Computed properties of NbNBr (Cmmm)

The starting structure is that of NbO2 (P4_2/mnm), with O replaced by equal parts of N and Br in one ordered arrangement.

Method
PBE: plane-wave DFT (VASP), gave the structure
PET-OMat-S: machine-learned potential, relaxed for itself

Computing times, on virtual CPUs of a shared server
Method | k-points | One run
PBE (VASP) | 6×6×11 | 2.7 min on 1 CPU
PET-OMat-S | n/a | under 1 s on 1 CPU
One run is the wall time to compute the 6-atom cell from scratch, at fixed geometry with those k-points, plus any analysis of its bands, orbitals and charges, which differs between methods.

A machine-learned potential finds that this structure, once disturbed, distorts and gains at least 38 meV per atom. The density of states is a broadened average over interpolated bands, and can be 20% or more from the value at the Fermi level itself. The formation energy's elemental references include the Br2 molecule.

Structure
The crystal is orthorhombic (Cmmm). Its primitive cell in extended XYZ format, in Å:
6
Lattice="3.3688 -4.8776 0 3.3688 4.8776 0 0 0 3.1969" pbc="T T T"
N 5.389 0 1.598
N 1.349 0 1.598
Br 3.369 2.121 0
Br 3.369 -2.121 0
Nb 3.369 0 1.598
Nb 0 0 0

Properties
Property | PBE | PET-OMat-S
Formation energy (eV/atom) | −0.592 | −0.576
Volume per atom (Å³) | 17.51 | 17.80
Bulk modulus (GPa) | n/a | 116
Density of states at E_F (states/eV per atom) | 0.50 | n/a

It has no band gap in PBE, and the states at the Fermi level are mainly Nb d.

Stability
At 0 K, PET-OMat-S finds it unstable, with imaginary vibration at the zone centre (down to 229i cm⁻¹).